Computed properties of KNaY4Cu2S8 (Amm2)

This crystal was built from KY2CuS4 (Cmcm) by replacing 50% of the K by Na in an ordered pattern.

The DFT code relaxed the cell in PBEsol, with the DFT code's soft PAW datasets, plane waves to 420 eV, Gaussian smearing of 0.02 eV. That geometry also served for the hybrid PBE0+D3(BJ). A copy was also relaxed with the machine-learned potential PET-OMAD-S and r2SCAN+D3(BJ)-ATM.

Computing times, on virtual CPUs of a shared Intel Xeon (Granite Rapids) server
Method | k-points | One run
PBEsol | 7×7×2 | 3.2 min on 2 CPUs
r2SCAN+D3(BJ)-ATM | 7×7×2 | 91 s on 2 CPUs
PBE0+D3(BJ) | 4×4×1 | 7.8 min on 2 CPUs
PET-OMAD-S | n/a | under 1 s on 1 CPU
One run is the wall time to compute the 16-atom cell from scratch, at fixed geometry with those k-points, plus any analysis of its bands, orbitals and charges, which differs between methods.

The formation energy's elemental references include the S8 molecule.

Orthorhombic, Amm2 (No. 38), with a = 13.486 Å, b = 3.878 Å, c = 13.113 Å
S 4c (0.2495, 0, 0.0024), 4c (0.3680, 0, 0.2684), 4c (0.1391, 0, 0.7353), 2a (0, 0, 0.4322), 2b (1/2, 0, 0.5575)
Na 2b (1/2, 0, 0.8887)
K 2a (0, 0, 0.1097)
Cu 2a (0, 0, 0.8368), 2b (1/2, 0, 0.1567)
Y 4c (0.1881, 0, 0.3669), 4c (0.3158, 0, 0.6362)

K has 6 S at 3.03 to 3.16 Å; Na has 6 S at 2.94 to 3.07 Å.

Property | PBEsol | PBE0+D3(BJ) | PET-OMAD-S | r2SCAN+D3(BJ)-ATM
Band gap (eV) | 0.85 | 2.56 | n/a | 1.15
Formation energy (eV/atom) | −1.707 | n/a | −1.703 | −1.985
Volume per atom (Å³) | 21.43 | n/a | 21.43 | 21.85
Bulk modulus (GPa) | 58 | n/a | 55 | n/a
Harmonic-mean electron mass (m_e) | 0.744 | n/a | n/a | 0.707
Harmonic-mean hole mass (m_e) | 0.64 | n/a | n/a | 0.76

In PBEsol the gap is indirect; the valence edge is mainly S p and Cu d; the conduction edge is mainly Y d.

At 0 K, PBEsol finds no imaginary vibration at the zone centre.